Hexagonal NbNI from first principles

This crystal was derived from WPBr (P-6m2; itself made from WSe2 by substitution) by replacing Br by I, then replacing W by Cr, then replacing Cr by Nb, then replacing P by N.

rev-vdW-DF2: plane-wave DFT (VASP), gave the structure

Computing times, on virtual CPUs of a shared server
Method | k-points | One run
rev-vdW-DF2 (VASP) | 13×13×4 | 2.6 min on 1 CPU
One run is the wall time to compute the 6-atom cell from scratch, at fixed geometry with those k-points, plus any analysis of its bands, orbitals and charges, which differs between methods.

A machine-learned potential finds that this structure, once disturbed, distorts and gains at least 12 meV per atom. The density of states is a broadened average over interpolated bands, and can be 20% or more from the value at the Fermi level itself. The formation energy's elemental references include the I2 molecule.

The crystal is hexagonal (P-6m2). Its primitive cell in POSCAR format:
NbNI
1.0
3.4384 0 0
-1.7192 2.9778 0
0 0 11.5538
N I Nb
2 2 2
Direct
0 0 0.5677
0 0 0.4323
0.3333 0.6667 0.1753
0.3333 0.6667 0.8247
0.3333 0.6667 0.5
0 0 0

Property | rev-vdW-DF2
Formation energy (eV/atom) | −0.269
Volume per atom (Å³) | 19.72
Density of states at E_F (states/eV per atom) | 0.69

It has no band gap in rev-vdW-DF2, and the states at the Fermi level are mainly Nb d.